Relaxed structures: HfZrSi2O8

In HfZrSi2O8, every Hf atom was replaced by Ti, Ge or Nb. Each began in the structure of HfZrSi2O8, and the atoms and the lattice relaxed within its symmetry.

TiZrSi2O8 (I-4m2), relaxed in PBE (VASP):
{"group": "I-4m2", "cell": {"a": 6.532, "c": 5.972}, "sites": [["O", "8i", 0, 0.1908, 0.68], ["O", "8i", 0, 0.3176, 0.0637], ["Si", "2b", 0, 0, 0.5], ["Si", "2c", 0, 0.5, 0.25], ["Ti", "2d", 0, 0.5, 0.75], ["Zr", "2a", 0, 0, 0]]}

GeZrSi2O8 (I-4m2), unstable to distortion according to a learned potential, relaxed in PBE (VASP):
{"group": "I-4m2", "cell": {"a": 6.462, "c": 6.043}, "sites": [["Ge", "2d", 0, 0.5, 0.75], ["O", "8i", 0, 0.192, 0.6819], ["O", "8i", 0, 0.3162, 0.0652], ["Si", "2b", 0, 0, 0.5], ["Si", "2c", 0, 0.5, 0.25], ["Zr", "2a", 0, 0, 0]]}

NbZrSi2O8 (I-4m2), relaxed in PBE (VASP):
{"group": "I-4m2", "cell": {"a": 6.661, "c": 5.964}, "sites": [["Nb", "2d", 0, 0.5, 0.75], ["O", "8i", 0, 0.1839, 0.6825], ["O", "8i", 0, 0.3199, 0.0632], ["Si", "2b", 0, 0, 0.5], ["Si", "2c", 0, 0.5, 0.25], ["Zr", "2a", 0, 0, 0]]}

TiZrSi2O8 (I-4m2), held on the lattice of HfZrSi2O8, relaxed in PBE (VASP):
{"group": "I-4m2", "cell": {"a": 6.649, "c": 6.018}, "sites": [["O", "8i", 0, 0.188, 0.6812], ["O", "8i", 0, 0.3193, 0.063], ["Si", "2b", 0, 0, 0.5], ["Si", "2c", 0, 0.5, 0.25], ["Ti", "2d", 0, 0.5, 0.75], ["Zr", "2a", 0, 0, 0]]}
